Relaxed structures: ZrSnPt2Se8

The Sn and Pt atoms of ZrSnPt2Se8 were arranged in different patterns on the sites that they share. All patterns used one cell of 24 atoms with 6 of these sites, and the atoms and the lattice relaxed.

ZrSnPt2Se8 (P2/m), relaxed in r2SCAN+rVV10 (VASP):
{"group": "P2/m", "cell": {"a": 5.979, "b": 3.776, "c": 12.67, "beta": 90.36}, "sites": [["Pt", "2n", 0.0086, 0.5, 0.7556], ["Se", "2m", 0.2245, 0, 0.3185], ["Se", "2m", 0.2538, 0, 0.8257], ["Se", "2n", 0.2563, 0.5, 0.5954], ["Se", "2n", 0.2638, 0.5, 0.0864], ["Sn", "1c", 0, 0, 0.5], ["Zr", "1a", 0, 0, 0]]}

ZrSnPt2Se8 (P2/m), relaxed in rev-vdW-DF2 (VASP):
{"group": "P2/m", "cell": {"a": 5.849, "b": 3.8, "c": 12.656, "beta": 90.56}, "sites": [["Pt", "2n", 0.0105, 0.5, 0.7584], ["Se", "2m", 0.2297, 0, 0.3163], ["Se", "2m", 0.2653, 0, 0.8278], ["Se", "2n", 0.2667, 0.5, 0.5968], ["Se", "2n", 0.2736, 0.5, 0.0843], ["Sn", "1c", 0, 0, 0.5], ["Zr", "1a", 0, 0, 0]]}

ZrSnPt2Se8 (C2/m), relaxed in rev-vdW-DF2 (VASP):
{"group": "C2/m", "cell": {"a": 11.788, "b": 7.572, "c": 14.081, "beta": 113.9}, "sites": [["Pt", "4h", 0, 0.2532, 0.5], ["Pt", "4i", 0.128, 0.5, 0.7527], ["Se", "4i", 0.0684, 0.5, 0.4125], ["Se", "4i", 0.0863, 0, 0.4324], ["Se", "4i", 0.1533, 0.5, 0.0806], ["Se", "4i", 0.1571, 0, 0.0863], ["Se", "8j", 0.0324, 0.2632, 0.8283], ["Se", "8j", 0.1998, 0.2682, 0.6608], ["Sn", "4i", 0.1227, 0, 0.7515], ["Zr", "4e", 0.25, 0.25, 0]]}

ZrSnPt2Se8 (P1), relaxed in rev-vdW-DF2 (VASP):
24
Lattice="-5.9117 3.7745 0.0478 5.9188 3.7865 -0.0437 0.0882 3.7738 -12.6847" pbc="T T T"
Se 1.593 5.669 -11.832
Se 1.489 9.43 -11.66
Se 4.496 7.425 -10.588
Se -1.392 7.678 -10.616
Sn 0.046 5.662 -9.588
Pt 0.085 9.424 -9.522
Se 1.6 3.634 -8.551
Se 1.488 7.649 -8.363
Se 4.594 5.557 -7.447
Se -1.442 5.826 -7.2
Sn 0.103 3.796 -6.315
Pt 0.104 7.578 -6.241
Se 1.516 5.797 -5.113
Se -4.411 5.55 -5.02
Se -1.25 7.573 -4.105
Se -1.326 3.768 -3.994
Pt 0.037 1.882 -2.984
Pt 0.05 5.675 -3.025
Se 1.643 3.789 -2.301
Se -4.287 3.756 -2.185
Se -1.781 1.885 -1.072
Se -1.764 5.677 -1.134
Zr -0.063 3.782 -0.34
Zr -0.068 7.562 -0.284

ZrSnPt2Se8 (Pm), relaxed in r2SCAN+rVV10 (VASP):
{"group": "Pm", "cell": {"a": 6.055, "b": 3.76, "c": 12.648, "beta": 90.6}, "sites": [["Pt", "1a", 0.0103, 0, 0.5075], ["Pt", "1b", 0.0009, 0.5, 0.7582], ["Se", "1a", 0.252, 0, 0.348], ["Se", "1a", 0.2593, 0, 0.8189], ["Se", "1a", 0.7398, 0, 0.164], ["Se", "1a", 0.7867, 0, 0.6726], ["Se", "1b", 0.2263, 0.5, 0.5927], ["Se", "1b", 0.2466, 0.5, 0.0722], ["Se", "1b", 0.7101, 0.5, 0.9081], ["Se", "1b", 0.7798, 0.5, 0.4343], ["Sn", "1b", 0.002, 0.5, 0.2468], ["Zr", "1a", 0.9861, 0, 0.9768]]}

ZrSnPt2Se8 (Pm), relaxed in rev-vdW-DF2 (VASP):
{"group": "Pm", "cell": {"a": 5.944, "b": 3.779, "c": 12.657, "beta": 90.71}, "sites": [["Pt", "1a", 0.0133, 0, 0.5086], ["Pt", "1b", 0.9998, 0.5, 0.7616], ["Se", "1a", 0.2617, 0, 0.3488], ["Se", "1a", 0.2693, 0, 0.8192], ["Se", "1a", 0.7332, 0, 0.1609], ["Se", "1a", 0.7816, 0, 0.6739], ["Se", "1b", 0.2343, 0.5, 0.595], ["Se", "1b", 0.2498, 0.5, 0.0685], ["Se", "1b", 0.6955, 0.5, 0.9096], ["Se", "1b", 0.7756, 0.5, 0.4357], ["Sn", "1b", 0.003, 0.5, 0.2456], ["Zr", "1a", 0.9829, 0, 0.9727]]}
